Relaxed structures: Ta2Ni

In Ta2Ni, one Ni atom in 8 was replaced by Ga, Pd or Ag. All runs used one cell of 24 atoms, in which the atoms and the lattice relaxed.

Ga substituting for Ni in Ta2Ni (I4/mcm), 1 in 8, relaxed in r2SCAN:
{"group": "I422", "cell": {"a": 8.787, "c": 9.713}, "sites": [["Ga", "2a", 0, 0, 0], ["Ni", "2b", 0, 0, 0.5], ["Ni", "4c", 0, 0.5, 0], ["Ni", "4d", 0, 0.5, 0.25], ["Ni", "4e", 0, 0, 0.2538], ["Ta", "16k", 0.0914, 0.2548, 0.8725], ["Ta", "16k", 0.0917, 0.2504, 0.3755]]}

Ga substituting for Ni in Ta2Ni (I4/mcm), 1 in 8, relaxed in PBEsol:
{"group": "I422", "cell": {"a": 8.749, "c": 9.643}, "sites": [["Ga", "2a", 0, 0, 0], ["Ni", "2b", 0, 0, 0.5], ["Ni", "4c", 0, 0.5, 0], ["Ni", "4d", 0, 0.5, 0.25], ["Ni", "4e", 0, 0, 0.2535], ["Ta", "16k", 0.0917, 0.2548, 0.8725], ["Ta", "16k", 0.0919, 0.2505, 0.3754]]}

Pd substituting for Ni in Ta2Ni (I4/mcm), 1 in 8, relaxed in r2SCAN:
{"group": "I422", "cell": {"a": 8.793, "c": 9.738}, "sites": [["Ni", "2b", 0, 0, 0.5], ["Ni", "4c", 0, 0.5, 0], ["Ni", "4d", 0, 0.5, 0.25], ["Ni", "4e", 0, 0, 0.2534], ["Pd", "2a", 0, 0, 0], ["Ta", "16k", 0.0914, 0.2489, 0.3751], ["Ta", "16k", 0.0918, 0.2558, 0.8721]]}

Pd substituting for Ni in Ta2Ni (I4/mcm), 1 in 8, relaxed in PBEsol:
{"group": "I422", "cell": {"a": 8.752, "c": 9.676}, "sites": [["Ni", "2b", 0, 0, 0.5], ["Ni", "4c", 0, 0.5, 0], ["Ni", "4d", 0, 0.5, 0.25], ["Ni", "4e", 0, 0, 0.2535], ["Pd", "2a", 0, 0, 0], ["Ta", "16k", 0.0916, 0.249, 0.375], ["Ta", "16k", 0.0922, 0.2557, 0.8721]]}

Ag substituting for Ni in Ta2Ni (I4/mcm), 1 in 8, relaxed in r2SCAN:
{"group": "I422", "cell": {"a": 8.826, "c": 9.718}, "sites": [["Ag", "2a", 0, 0, 0], ["Ni", "2b", 0, 0, 0.5], ["Ni", "4c", 0, 0.5, 0], ["Ni", "4d", 0, 0.5, 0.25], ["Ni", "4e", 0, 0, 0.2538], ["Ta", "16k", 0.0915, 0.2488, 0.3748], ["Ta", "16k", 0.0925, 0.2587, 0.8714]]}

Ag substituting for Ni in Ta2Ni (I4/mcm), 1 in 8, relaxed in PBEsol:
{"group": "I422", "cell": {"a": 8.784, "c": 9.658}, "sites": [["Ag", "2a", 0, 0, 0], ["Ni", "2b", 0, 0, 0.5], ["Ni", "4c", 0, 0.5, 0], ["Ni", "4d", 0, 0.5, 0.25], ["Ni", "4e", 0, 0, 0.2541], ["Ta", "16k", 0.0918, 0.249, 0.3748], ["Ta", "16k", 0.0928, 0.2584, 0.8712]]}
